Computed properties of ScRuCoIn (F-43m)

This crystal was built from ScIrCoIn (F-43m) by replacing Ir by Ru.

How was it computed?
Our DFT code relaxed the cell in r2SCAN, with our DFT code's soft PAW datasets, plane waves to 500 eV, Gaussian smearing of 0.1 eV. That geometry also served for rev-vdW-DF2+SOC (VASP). A copy was also relaxed with the hybrid HSE06 (our DFT code) and PBEsol (our DFT code).

Computing times, on virtual CPUs of a shared AMD EPYC server
Method | k-points | One run
r2SCAN (our DFT code) | 11×11×11 | 32 s on 1 CPU
PBEsol (our DFT code) | 11×11×11 | 23 s on 1 CPU
rev-vdW-DF2+SOC (VASP) | 11×11×11 | not given
rSCAN (GPAW) | 11×11×11 | not given
HSE06 (our DFT code) | 9×9×9 | 40 s on 4 CPUs
RPA@PBEsol (VASP) | n/a | not given
PBEsol+DMFT (w2dynamics) | 16×16×16 | not given
One run is the wall time to compute the 4-atom cell from scratch, at fixed geometry with those k-points, plus any analysis of its bands, orbitals and charges, which differs between methods. The RPA's time for a cell covers about twenty starts of its program, on the primitive cell and several k-meshes, which count as one run. DMFT's k-points and times are for primitive cells, which can have fewer atoms, and one run covers its bands and all the iterations of its loop.

The properties listed below are for a state with no moment on Co. HSE06 tends to make a metal's bands too wide and its moments too large, so a GGA is often nearer to measurement. The density of states is a broadened average over interpolated bands, and can be 20% or more from the value at the Fermi level itself.

Where are the atoms?
The crystal is cubic (F-43m). Its primitive cell in extended XYZ format, in Å:
4
Lattice="0 3.1498 3.1498 3.1498 0 3.1498 3.1498 3.1498 0" pbc="T T T"
Sc 0 0 0
Co 4.725 4.725 4.725
In 3.15 3.15 3.15
Ru 1.575 1.575 1.575

What does the calculation predict?
Formation energy (eV/atom): r2SCAN gives −0.234, HSE06 gives −0.248, PBEsol gives −0.238
Volume per atom (Å³): r2SCAN gives 15.63, HSE06 gives 15.58, PBEsol gives 15.31
Bulk modulus (GPa): HSE06 gives 157, PBEsol gives 160
Density of states at E_F (states/eV per atom): r2SCAN gives 0.92, HSE06 gives 0.51, PBEsol gives 1.20, rev-vdW-DF2+SOC gives 1.18
Shear modulus (GPa): HSE06 gives 78, PBEsol gives 66
Debye temperature from elasticity (K): HSE06 gives 401, PBEsol gives 369
Highest phonon at Γ (cm⁻¹): r2SCAN gives 231, HSE06 gives 240, PBEsol gives 226

It has no band gap in r2SCAN, and the states at the Fermi level are mainly Co d and Ru d. It has none in HSE06 either. Dynamical mean-field theory (PBEsol+DMFT in w2dynamics; U = 7.3 eV and J = 0.88 eV on Co d; U = 4.7 eV and J = 0.62 eV on Ru d) describes the paramagnet at 600 K. Such results depend on U and J. The paramagnet is a Fermi liquid. It has a mass enhancement of 1.4 and no large unscreened d moment.

What is known of its stability?
At 0 K, r2SCAN finds no imaginary vibration at the zone centre. The RPA's numerical error is about 5 meV per atom in a crystal with a clear gap and 15 in one without (40 in a magnetic metal), or at times three times that, so it doesn't resolve smaller differences. Its formation energies count from magnetic elements whose own energies can be 0.1 to 0.2 eV per atom off. In RPA@PBEsol (VASP), at the r2SCAN geometry and so with some strain energy, this crystal's formation energy from the elements is −0.275 eV/atom.